Relaxed structures: VBr2I

One point defect at a time was put into VBr2I: V vacancy; Br vacancy. The perfect cell has 32 atoms. Its lattice was held, and the atoms relaxed.

VBr2I (Cmcm), spin-polarized, relaxed in r2SCAN+D3(BJ):
{"group": "Cmcm", "cell": {"a": 11.256, "b": 6.98, "c": 6.255}, "sites": [["Br", "8g", 0.1538, 0.138, 0.75], ["I", "4c", 0, 0.3248, 0.25], ["V", "4a", 0, 0, 0]]}

VBr2I (Cmcm), spin-polarized, relaxed in r2SCAN+D3(BJ)-ATM:
{"group": "Cmcm", "cell": {"a": 11.31, "b": 7.019, "c": 6.265}, "sites": [["Br", "8g", 0.153, 0.1372, 0.75], ["I", "4c", 0, 0.3231, 0.25], ["V", "4a", 0, 0, 0]]}

A neutral V vacancy in VBr2I (Cmcm), 32-atom cell, spin-polarized, relaxed in r2SCAN+D3(BJ):
{"group": "P2/m", "cell": {"a": 9.373, "b": 11.256, "c": 9.373, "beta": 96.27}, "sites": [["Br", "4o", 0.0551, 0.156, 0.2031], ["Br", "4o", 0.1952, 0.3462, 0.5583], ["Br", "4o", 0.3046, 0.3458, 0.9422], ["Br", "4o", 0.4339, 0.1509, 0.3069], ["I", "2m", 0.2117, 0, 0.5339], ["I", "2m", 0.288, 0, 0.9715], ["I", "2n", 0.0393, 0.5, 0.2142], ["I", "2n", 0.4613, 0.5, 0.2857], ["V", "1e", 0.5, 0.5, 0], ["V", "1f", 0, 0.5, 0.5], ["V", "1g", 0.5, 0, 0.5], ["V", "2m", 0.2182, 0, 0.2297], ["V", "2n", 0.2497, 0.5, 0.7499]]}

A neutral V vacancy in VBr2I (Cmcm), 32-atom cell, spin-polarized, relaxed in rVV10:
{"group": "P2/m", "cell": {"a": 9.305, "b": 11.212, "c": 9.305, "beta": 94.72}, "sites": [["Br", "4o", 0.0546, 0.1581, 0.2049], ["Br", "4o", 0.1958, 0.3433, 0.554], ["Br", "4o", 0.3041, 0.3427, 0.9457], ["Br", "4o", 0.4391, 0.1541, 0.3042], ["I", "2m", 0.2115, 0, 0.542], ["I", "2m", 0.2936, 0, 0.9646], ["I", "2n", 0.041, 0.5, 0.2088], ["I", "2n", 0.4593, 0.5, 0.2908], ["V", "1e", 0.5, 0.5, 0], ["V", "1f", 0, 0.5, 0.5], ["V", "1g", 0.5, 0, 0.5], ["V", "2m", 0.2235, 0, 0.229], ["V", "2n", 0.2496, 0.5, 0.7499]]}

A neutral Br vacancy in VBr2I (Cmcm), 32-atom cell, spin-polarized, relaxed in r2SCAN+D3(BJ):
31
Lattice="0 6.9802 6.2553 0 -6.9802 6.2553 11.2565 0 0" pbc="T T T"
I 5.638 -1.196 1.564
Br 9.725 -1.089 1.564
V 5.623 -3.457 3.128
V 11.031 0.082 3.35
I 0.052 -2.279 4.637
Br 1.715 0.959 4.63
Br 3.926 -2.474 4.709
Br 7.409 -2.531 4.68
I 5.582 1.263 4.697
Br 7.409 4.449 4.703
Br 3.926 4.506 4.674
I 0.052 4.701 4.746
Br 9.376 0.973 4.841
V 0.026 -0.048 6.25
V 5.654 -3.469 6.257
V 5.623 3.523 6.255
I 0.086 -4.867 7.819
Br 7.381 -4.457 7.819
Br 3.888 -4.409 7.819
I 5.699 -1.219 7.819
Br 9.588 -1.09 7.819
Br 1.797 -0.971 7.819
I 0.026 2.212 7.819
Br 7.348 2.547 7.819
Br 3.857 2.588 7.819
V 5.654 -3.469 9.381
V 0.026 -0.048 9.388
Br 9.376 0.973 10.797
I 5.582 1.263 10.941
Br 1.715 0.959 11.008
V 11.031 0.082 12.289

A neutral Br vacancy in VBr2I (Cmcm), 32-atom cell, spin-polarized, relaxed in rVV10:
31
Lattice="0 6.8453 6.3031 0 -6.8453 6.3031 11.2117 0 0" pbc="T T T"
I 5.605 -1.101 1.576
Br 9.616 -1.077 1.576
V 10.978 0.087 3.358
Br 7.381 -2.458 4.717
Br 3.881 -2.415 4.745
I 0.051 -2.286 4.66
Br 1.741 0.96 4.653
I 5.571 1.182 4.734
Br 3.881 4.43 4.71
Br 7.381 4.387 4.738
I 0.051 4.559 4.795
Br 9.315 0.985 4.876
V 5.633 -3.403 6.343
V 0.035 -0.045 6.296
V 5.602 3.453 6.344
I 0.087 -4.705 7.879
Br 3.85 -4.374 7.879
Br 7.411 -4.408 7.879
I 5.67 -1.119 7.879
Br 9.533 -1.096 7.879
Br 1.82 -0.983 7.879
I 0.039 2.228 7.879
Br 3.816 2.488 7.879
Br 7.38 2.462 7.879
V 5.633 -3.403 9.415
V 5.602 3.453 9.414
V 0.035 -0.045 9.462
Br 9.315 0.985 10.882
I 5.571 1.182 11.023
Br 1.741 0.96 11.104
V 10.978 0.087 12.399

A neutral Br vacancy in VBr2I (Cmcm), 32-atom cell, spin-polarized, relaxed in r2SCAN+D3(BJ)-ATM:
31
Lattice="0 7.0188 6.2646 0 -7.0188 6.2646 11.3097 0 0" pbc="T T T"
I 5.673 -1.213 1.566
Br 9.787 -1.094 1.566
V 5.651 -3.475 3.134
V 11.083 0.081 3.357
I 0.051 -2.28 4.648
Br 1.711 0.961 4.642
Br 7.438 -2.552 4.688
Br 3.954 -2.491 4.714
I 5.607 1.283 4.703
Br 3.954 4.528 4.683
Br 7.438 4.466 4.709
I 0.051 4.739 4.749
Br 9.426 0.97 4.849
V 5.68 -3.487 6.266
V 0.024 -0.049 6.263
V 5.651 3.544 6.263
I 0.089 -4.909 7.831
Br 7.405 -4.475 7.831
Br 3.913 -4.423 7.831
I 5.726 -1.236 7.831
Br 9.638 -1.092 7.831
Br 1.796 -0.97 7.831
I 0.022 2.215 7.831
Br 3.884 2.612 7.831
Br 7.374 2.565 7.831
V 5.68 -3.487 9.396
V 0.024 -0.049 9.399
Br 9.426 0.97 10.812
Br 1.711 0.961 11.02
I 5.607 1.283 10.958
V 11.083 0.081 12.305
